Relaxed structures: Cd3MgZn2O6

A uniaxial stress strained Cd3MgZn2O6 along [11-20]. Positive strain is tensile. Indices refer to the conventional cell of the ordered crystal (P31m). On the hexagonal axes of the simpler crystal in which Mg and Zn aren't told apart, [11-20] is of the type <10-10>. The atoms and the rest of the lattice relaxed, so that the only stress is the imposed one.

Cd3MgZn2O6 (P31m), relaxed in PBEsol:
{"group": "P31m", "cell": {"a": 5.847, "c": 5.614}, "sites": [["Cd", "3c", 0, 0.6651, 0.0107], ["Mg", "1a", 0, 0, 0.505], ["O", "1a", 0, 0, 0.8518], ["O", "2b", "1/3", "2/3", 0.8457], ["O", "3c", 0, 0.6663, 0.4006], ["Zn", "2b", "1/3", "2/3", 0.4998]]}

Cd3MgZn2O6 (P31m), relaxed in r2SCAN+D3(BJ)-ATM:
{"group": "P31m", "cell": {"a": 5.84, "c": 5.618}, "sites": [["Cd", "3c", 0, 0.3345, 0.0107], ["Mg", "1a", 0, 0, 0.5055], ["O", "1a", 0, 0, 0.8496], ["O", "2b", "1/3", "2/3", 0.8453], ["O", "3c", 0, 0.3323, 0.401], ["Zn", "2b", "1/3", "2/3", 0.5005]]}

Cd3MgZn2O6 (P31m), -1% uniaxial strain along [11-20], relaxed in r2SCAN:
{"group": "Cm", "cell": {"a": 5.801, "b": 10.196, "c": 5.64, "beta": 90.09}, "sites": [["Cd", "2a", 0.164, 0.5, 0.989], ["Cd", "4b", 0.1658, 0.1672, 0.9892], ["Mg", "2a", 0.0006, 0, 0.494], ["O", "2a", 0.0018, 0, 0.1505], ["O", "2a", 0.1666, 0.5, 0.5994], ["O", "4b", 0.0019, 0.3333, 0.1549], ["O", "4b", 0.1651, 0.1662, 0.5995], ["Zn", "4b", 0.0007, 0.3332, 0.4991]]}

Cd3MgZn2O6 (P31m), -1% uniaxial strain along [11-20], relaxed in PBEsol:
{"group": "Cm", "cell": {"a": 5.788, "b": 10.175, "c": 5.628, "beta": 90.08}, "sites": [["Cd", "2a", 0.3362, 0, 0.0116], ["Cd", "4b", 0.334, 0.3326, 0.0114], ["Mg", "2a", 0.4994, 0.5, 0.5054], ["O", "2a", 0.3348, 0, 0.4002], ["O", "2a", 0.4982, 0.5, 0.8511], ["O", "4b", 0.3343, 0.3332, 0.4001], ["O", "4b", 0.4981, 0.1666, 0.8451], ["Zn", "4b", 0.4993, 0.1668, 0.5003]]}

Cd3MgZn2O6 (P31m), -1% uniaxial strain along [11-20], relaxed in r2SCAN+D3(BJ)-ATM:
{"group": "Cm", "cell": {"a": 5.781, "b": 10.163, "c": 5.632, "beta": 90.09}, "sites": [["Cd", "2a", 0.3359, 0, 0.0115], ["Cd", "4b", 0.3342, 0.3328, 0.0114], ["Mg", "2a", 0.4994, 0.5, 0.5058], ["O", "2a", 0.3334, 0, 0.4006], ["O", "2a", 0.4982, 0.5, 0.8489], ["O", "4b", 0.335, 0.3339, 0.4005], ["O", "4b", 0.4981, 0.1667, 0.8447], ["Zn", "4b", 0.4993, 0.1668, 0.5009]]}

Cd3MgZn2O6 (P31m), -0.5% uniaxial strain along [11-20], relaxed in r2SCAN:
{"group": "Cm", "cell": {"a": 5.83, "b": 10.172, "c": 5.633, "beta": 90.04}, "sites": [["Cd", "2a", 0.3352, 0, 0.0106], ["Cd", "4b", 0.3335, 0.3327, 0.0105], ["Mg", "2a", 0.4997, 0.5, 0.5058], ["O", "2a", 0.3329, 0, 0.4008], ["O", "2a", 0.4991, 0.5, 0.8499], ["O", "4b", 0.3343, 0.3338, 0.4008], ["O", "4b", 0.4991, 0.1667, 0.8454], ["Zn", "4b", 0.4996, 0.1667, 0.5007]]}

Cd3MgZn2O6 (P31m), -0.5% uniaxial strain along [11-20], relaxed in PBEsol:
{"group": "Cm", "cell": {"a": 5.817, "b": 10.15, "c": 5.621, "beta": 90.04}, "sites": [["Cd", "2a", 0.3355, 0, 0.0111], ["Cd", "4b", 0.3333, 0.3326, 0.011], ["Mg", "2a", 0.4997, 0.5, 0.5052], ["O", "2a", 0.3342, 0, 0.4004], ["O", "2a", 0.4991, 0.5, 0.8514], ["O", "4b", 0.3337, 0.3332, 0.4004], ["O", "4b", 0.4991, 0.1667, 0.8454], ["Zn", "4b", 0.4997, 0.1667, 0.5001]]}

Cd3MgZn2O6 (P31m), -0.5% uniaxial strain along [11-20], relaxed in r2SCAN+D3(BJ)-ATM:
{"group": "Cm", "cell": {"a": 5.811, "b": 10.138, "c": 5.625, "beta": 90.04}, "sites": [["Cd", "2a", 0.1648, 0.5, 0.9889], ["Cd", "4b", 0.1665, 0.1672, 0.989], ["Mg", "2a", 0.0003, 0, 0.4943], ["O", "2a", 0.0009, 0, 0.1508], ["O", "2a", 0.1672, 0.5, 0.5992], ["O", "4b", 0.0009, 0.3333, 0.155], ["O", "4b", 0.1656, 0.1661, 0.5992], ["Zn", "4b", 0.0003, 0.3333, 0.4993]]}

Cd3MgZn2O6 (P31m), +0.5% uniaxial strain along [11-20], relaxed in r2SCAN:
{"group": "Cm", "cell": {"a": 5.888, "b": 10.125, "c": 5.618, "beta": 90.04}, "sites": [["Cd", "2a", 0.3338, 0, 0.9903], ["Cd", "4b", 0.332, 0.3327, 0.9902], ["Mg", "2a", 0.0003, 0, 0.4946], ["O", "2a", 0.0008, 0, 0.1494], ["O", "2a", 0.332, 0, 0.5987], ["O", "4b", 0.0009, 0.3333, 0.154], ["O", "4b", 0.3333, 0.3338, 0.5986], ["Zn", "4b", 0.0003, 0.3334, 0.4997]]}

Cd3MgZn2O6 (P31m), +0.5% uniaxial strain along [11-20], relaxed in PBEsol:
{"group": "Cm", "cell": {"a": 5.876, "b": 10.104, "c": 5.606, "beta": 90.03}, "sites": [["Cd", "2a", 0.3342, 0, 0.9898], ["Cd", "4b", 0.3319, 0.3326, 0.9897], ["Mg", "2a", 0.0003, 0, 0.4952], ["O", "2a", 0.0009, 0, 0.1479], ["O", "2a", 0.3332, 0, 0.5991], ["O", "4b", 0.0009, 0.3333, 0.154], ["O", "4b", 0.3326, 0.3331, 0.599], ["Zn", "4b", 0.0003, 0.3334, 0.5004]]}

Cd3MgZn2O6 (P31m), +0.5% uniaxial strain along [11-20], relaxed in r2SCAN+D3(BJ)-ATM:
{"group": "Cm", "cell": {"a": 5.869, "b": 10.091, "c": 5.611, "beta": 90.04}, "sites": [["Cd", "2a", 0.3338, 0, 0.9898], ["Cd", "4b", 0.3321, 0.3328, 0.9897], ["Mg", "2a", 0.0003, 0, 0.4947], ["O", "2a", 0.0009, 0, 0.15], ["O", "2a", 0.3318, 0, 0.5987], ["O", "4b", 0.0009, 0.3333, 0.1544], ["O", "4b", 0.3333, 0.3338, 0.5986], ["Zn", "4b", 0.0003, 0.3334, 0.4998]]}

Cd3MgZn2O6 (P31m), +1% uniaxial strain along [11-20], relaxed in r2SCAN:
{"group": "Cm", "cell": {"a": 5.918, "b": 10.103, "c": 5.611, "beta": 90.07}, "sites": [["Cd", "2a", 0.1668, 0.5, 0.0092], ["Cd", "4b", 0.1686, 0.1673, 0.0094], ["Mg", "2a", 0.4994, 0.5, 0.5053], ["O", "2a", 0.1685, 0.5, 0.4016], ["O", "2a", 0.4984, 0.5, 0.8509], ["O", "4b", 0.1672, 0.1662, 0.4017], ["O", "4b", 0.4983, 0.1667, 0.8463], ["Zn", "4b", 0.4993, 0.1666, 0.5001]]}

Cd3MgZn2O6 (P31m), +1% uniaxial strain along [11-20], relaxed in PBEsol:
{"group": "Cm", "cell": {"a": 5.905, "b": 10.081, "c": 5.598, "beta": 90.07}, "sites": [["Cd", "2a", 0.1664, 0.5, 0.0097], ["Cd", "4b", 0.1687, 0.1675, 0.0099], ["Mg", "2a", 0.4994, 0.5, 0.5046], ["O", "2a", 0.1673, 0.5, 0.4012], ["O", "2a", 0.4983, 0.5, 0.8525], ["O", "4b", 0.168, 0.1669, 0.4013], ["O", "4b", 0.4982, 0.1667, 0.8464], ["Zn", "4b", 0.4994, 0.1666, 0.4993]]}

Cd3MgZn2O6 (P31m), +1% uniaxial strain along [11-20], relaxed in r2SCAN+D3(BJ)-ATM:
{"group": "Cm", "cell": {"a": 5.898, "b": 10.069, "c": 5.603, "beta": 90.08}, "sites": [["Cd", "2a", 0.3331, 0, 0.9903], ["Cd", "4b", 0.3314, 0.3327, 0.9901], ["Mg", "2a", 0.0006, 0, 0.4949], ["O", "2a", 0.0017, 0, 0.1497], ["O", "2a", 0.3313, 0, 0.5984], ["O", "4b", 0.0018, 0.3333, 0.154], ["O", "4b", 0.3328, 0.3338, 0.5983], ["Zn", "4b", 0.0007, 0.3334, 0.5]]}

Cd3MgZn2O6 (P31m), +1% uniaxial strain along [11-20], other dimensions held, relaxed in r2SCAN:
{"group": "Cm", "cell": {"a": 5.918, "b": 10.148, "c": 5.626, "beta": 90.0}, "sites": [["Cd", "2a", 0.3338, 0, 0.9909], ["Cd", "4b", 0.332, 0.3327, 0.9908], ["Mg", "2a", 0.0003, 0, 0.4945], ["O", "2a", 0.0012, 0, 0.1489], ["O", "2a", 0.3318, 0, 0.5986], ["O", "4b", 0.0012, 0.3333, 0.1536], ["O", "4b", 0.3329, 0.3337, 0.5986], ["Zn", "4b", 0.0004, 0.3334, 0.4996]]}

Cd3MgZn2O6 (P31m), +1% uniaxial strain along [11-20], other dimensions held, relaxed in PBEsol:
{"group": "Cm", "cell": {"a": 5.905, "b": 10.127, "c": 5.614, "beta": 90.0}, "sites": [["Cd", "2a", 0.3342, 0, 0.0096], ["Cd", "4b", 0.3318, 0.3325, 0.0097], ["Mg", "2a", 0.0003, 0, 0.5048], ["O", "2a", 0.0012, 0, 0.8527], ["O", "2a", 0.333, 0, 0.4009], ["O", "4b", 0.0012, 0.3333, 0.8465], ["O", "4b", 0.3322, 0.3331, 0.401], ["Zn", "4b", 0.0004, 0.3334, 0.4997]]}

Cd3MgZn2O6 (P31m), +1% uniaxial strain along [11-20], other dimensions held, relaxed in r2SCAN+D3(BJ)-ATM:
{"group": "Cm", "cell": {"a": 5.898, "b": 10.115, "c": 5.618, "beta": 90.0}, "sites": [["Cd", "2a", 0.3337, 0, 0.0096], ["Cd", "4b", 0.332, 0.3327, 0.0097], ["Mg", "2a", 0.0003, 0, 0.5053], ["O", "2a", 0.0012, 0, 0.8505], ["O", "2a", 0.3316, 0, 0.4014], ["O", "4b", 0.0012, 0.3333, 0.8461], ["O", "4b", 0.3329, 0.3338, 0.4014], ["Zn", "4b", 0.0004, 0.3334, 0.5003]]}
